Relaxed structures: GeSi3

A uniaxial stress strained GeSi3 along [100]. Positive strain is tensile. Indices refer to the conventional cell of the ordered crystal (Fmm2). On the tetragonal axes of the simpler crystal in which Si and Ge aren't told apart, [100] is of the type <001>. The atoms and the rest of the lattice relaxed, so that the only stress is the imposed one.

GeSi3 (Fmm2), relaxed in RPBE (GPAW):
{"group": "Fmm2", "cell": {"a": 3.937, "b": 9.597, "c": 9.713}, "sites": [["Ge", "4a", 0, 0, 0.8205], ["Si", "4a", 0, 0, 0.1744], ["Si", "8c", 0, 0.18, 0.0026]]}

GeSi3 (Fmm2), relaxed in SCAN (GPAW):
{"group": "Fmm2", "cell": {"a": 3.876, "b": 9.429, "c": 9.54}, "sites": [["Ge", "4a", 0, 0, 0.8202], ["Si", "4a", 0, 0, 0.1754], ["Si", "8c", 0, 0.18, 0.0022]]}

GeSi3 (Fmm2), -1% uniaxial strain along [100], relaxed in r2SCAN (VASP):
{"group": "Fmm2", "cell": {"a": 3.839, "b": 9.461, "c": 9.568}, "sites": [["Ge", "4a", 0, 0, 0.8207], ["Si", "4a", 0, 0, 0.1752], ["Si", "8c", 0, 0.1795, 0.002]]}

GeSi3 (Fmm2), -1% uniaxial strain along [100], relaxed in PBEsol (Quantum ESPRESSO):
{"group": "Fmm2", "cell": {"a": 3.836, "b": 9.449, "c": 9.567}, "sites": [["Ge", "4a", 0, 0, 0.1792], ["Si", "4a", 0, 0, 0.8248], ["Si", "8c", 0, 0.1794, 0.998]]}

GeSi3 (Fmm2), -1% uniaxial strain along [100], relaxed in RPBE (GPAW):
{"group": "Fmm2", "cell": {"a": 3.898, "b": 9.616, "c": 9.732}, "sites": [["Ge", "4a", 0, 0, 0.821], ["Si", "4a", 0, 0, 0.174], ["Si", "8c", 0, 0.1796, 0.0025]]}

GeSi3 (Fmm2), +1% uniaxial strain along [100], relaxed in r2SCAN (VASP):
{"group": "Fmm2", "cell": {"a": 3.917, "b": 9.423, "c": 9.527}, "sites": [["Ge", "4a", 0, 0, 0.8198], ["Si", "4a", 0, 0, 0.176], ["Si", "8c", 0, 0.1804, 0.0021]]}

GeSi3 (Fmm2), +1% uniaxial strain along [100], relaxed in PBEsol (Quantum ESPRESSO):
{"group": "Fmm2", "cell": {"a": 3.914, "b": 9.411, "c": 9.517}, "sites": [["Ge", "4a", 0, 0, 0.1802], ["Si", "4a", 0, 0, 0.824], ["Si", "8c", 0, 0.1804, 0.9979]]}

GeSi3 (Fmm2), +1% uniaxial strain along [100], relaxed in RPBE (GPAW):
{"group": "Fmm2", "cell": {"a": 3.976, "b": 9.579, "c": 9.694}, "sites": [["Ge", "4a", 0, 0, 0.8201], ["Si", "4a", 0, 0, 0.1748], ["Si", "8c", 0, 0.1804, 0.0026]]}

GeSi3 (Fmm2), +1% uniaxial strain along [100], relaxed in SCAN (GPAW):
{"group": "Fmm2", "cell": {"a": 3.915, "b": 9.41, "c": 9.519}, "sites": [["Ge", "4a", 0, 0, 0.8198], ["Si", "4a", 0, 0, 0.1757], ["Si", "8c", 0, 0.1805, 0.0022]]}

GeSi3 (Fmm2), +2% uniaxial strain along [100], relaxed in r2SCAN (VASP):
{"group": "Fmm2", "cell": {"a": 3.956, "b": 9.406, "c": 9.506}, "sites": [["Ge", "4a", 0, 0, 0.8193], ["Si", "4a", 0, 0, 0.1764], ["Si", "8c", 0, 0.1808, 0.0021]]}

GeSi3 (Fmm2), +2% uniaxial strain along [100], relaxed in PBEsol (Quantum ESPRESSO):
{"group": "Fmm2", "cell": {"a": 3.952, "b": 9.393, "c": 9.488}, "sites": [["Ge", "4a", 0, 0, 0.8193], ["Si", "4a", 0, 0, 0.1764], ["Si", "8c", 0, 0.181, 0.0022]]}

GeSi3 (Fmm2), +2% uniaxial strain along [100], relaxed in RPBE (GPAW):
{"group": "Fmm2", "cell": {"a": 4.016, "b": 9.562, "c": 9.674}, "sites": [["Ge", "4a", 0, 0, 0.8196], ["Si", "4a", 0, 0, 0.1751], ["Si", "8c", 0, 0.1808, 0.0026]]}

GeSi3 (Fmm2), +2% uniaxial strain along [100], other dimensions held, relaxed in r2SCAN (VASP):
{"group": "Fmm2", "cell": {"a": 3.956, "b": 9.441, "c": 9.548}, "sites": [["Ge", "4a", 0, 0, 0.8196], ["Si", "4a", 0, 0, 0.1761], ["Si", "8c", 0, 0.1806, 0.0021]]}

GeSi3 (Fmm2), +2% uniaxial strain along [100], other dimensions held, relaxed in PBEsol (Quantum ESPRESSO):
{"group": "Fmm2", "cell": {"a": 3.952, "b": 9.43, "c": 9.542}, "sites": [["Ge", "4a", 0, 0, 0.8195], ["Si", "4a", 0, 0, 0.1762], ["Si", "8c", 0, 0.1806, 0.0022]]}

GeSi3 (Fmm2), +2% uniaxial strain along [100], other dimensions held, relaxed in RPBE (GPAW):
{"group": "Fmm2", "cell": {"a": 4.016, "b": 9.597, "c": 9.713}, "sites": [["Ge", "4a", 0, 0, 0.8198], ["Si", "4a", 0, 0, 0.1749], ["Si", "8c", 0, 0.1806, 0.0026]]}
